Relaxed structures: GaAlNP

Hydrostatic pressure was applied to GaAlNP. The atoms and the lattice relaxed at each pressure.

GaAlNP (P3m1), relaxed in PBE+D3 (GPAW):
{"group": "P3m1", "cell": {"a": 3.541, "c": 11.68}, "sites": [["Al", "1a", 0, 0, 0.2462], ["Al", "1c", "2/3", "1/3", 0.9597], ["Ga", "1a", 0, 0, 0.7491], ["Ga", "1c", "2/3", "1/3", 0.5328], ["N", "1a", 0, 0, 0.5801], ["N", "1c", "2/3", "1/3", 0.797], ["P", "1a", 0, 0, 0.0452], ["P", "1c", "2/3", "1/3", 0.3298]]}

GaAlNP (P3m1), at 1.5 GPa, relaxed in PBEsol (VASP):
{"group": "P3m1", "cell": {"a": 3.495, "c": 11.576}, "sites": [["Al", "1a", 0, 0, 0.2466], ["Al", "1c", "2/3", "1/3", 0.9577], ["Ga", "1a", 0, 0, 0.7479], ["Ga", "1c", "2/3", "1/3", 0.534], ["N", "1a", 0, 0, 0.5811], ["N", "1c", "2/3", "1/3", 0.7946], ["P", "1a", 0, 0, 0.0454], ["P", "1c", "2/3", "1/3", 0.3326]]}

GaAlNP (P3m1), at 1.5 GPa, relaxed in PBE+D3 (GPAW):
{"group": "P3m1", "cell": {"a": 3.524, "c": 11.642}, "sites": [["Al", "1a", 0, 0, 0.2461], ["Al", "1c", "2/3", "1/3", 0.9595], ["Ga", "1a", 0, 0, 0.7492], ["Ga", "1c", "2/3", "1/3", 0.5329], ["N", "1a", 0, 0, 0.58], ["N", "1c", "2/3", "1/3", 0.7968], ["P", "1a", 0, 0, 0.0454], ["P", "1c", "2/3", "1/3", 0.3301]]}

GaAlNP (P3m1), at 3 GPa, relaxed in PBEsol (VASP):
{"group": "P3m1", "cell": {"a": 3.477, "c": 11.544}, "sites": [["Al", "1a", 0, 0, 0.2465], ["Al", "1c", "2/3", "1/3", 0.9574], ["Ga", "1a", 0, 0, 0.7479], ["Ga", "1c", "2/3", "1/3", 0.5341], ["N", "1a", 0, 0, 0.581], ["N", "1c", "2/3", "1/3", 0.7944], ["P", "1a", 0, 0, 0.0456], ["P", "1c", "2/3", "1/3", 0.3331]]}

GaAlNP (P3m1), at 3 GPa, relaxed in PBE+D3 (GPAW):
{"group": "P3m1", "cell": {"a": 3.507, "c": 11.606}, "sites": [["Al", "1a", 0, 0, 0.246], ["Al", "1c", "2/3", "1/3", 0.9594], ["Ga", "1a", 0, 0, 0.7492], ["Ga", "1c", "2/3", "1/3", 0.5329], ["N", "1a", 0, 0, 0.5799], ["N", "1c", "2/3", "1/3", 0.7966], ["P", "1a", 0, 0, 0.0456], ["P", "1c", "2/3", "1/3", 0.3304]]}

GaAlNP (P3m1), at 6 GPa, relaxed in PBEsol (VASP):
{"group": "P3m1", "cell": {"a": 3.445, "c": 11.487}, "sites": [["Al", "1a", 0, 0, 0.2461], ["Al", "1c", "2/3", "1/3", 0.9569], ["Ga", "1a", 0, 0, 0.748], ["Ga", "1c", "2/3", "1/3", 0.5343], ["N", "1a", 0, 0, 0.5808], ["N", "1c", "2/3", "1/3", 0.7939], ["P", "1a", 0, 0, 0.0461], ["P", "1c", "2/3", "1/3", 0.3338]]}

GaAlNP (P3m1), at 6 GPa, relaxed in PBE+D3 (GPAW):
{"group": "P3m1", "cell": {"a": 3.476, "c": 11.541}, "sites": [["Al", "1a", 0, 0, 0.2457], ["Al", "1c", "2/3", "1/3", 0.9591], ["Ga", "1a", 0, 0, 0.7492], ["Ga", "1c", "2/3", "1/3", 0.533], ["N", "1a", 0, 0, 0.5797], ["N", "1c", "2/3", "1/3", 0.7962], ["P", "1a", 0, 0, 0.046], ["P", "1c", "2/3", "1/3", 0.331]]}
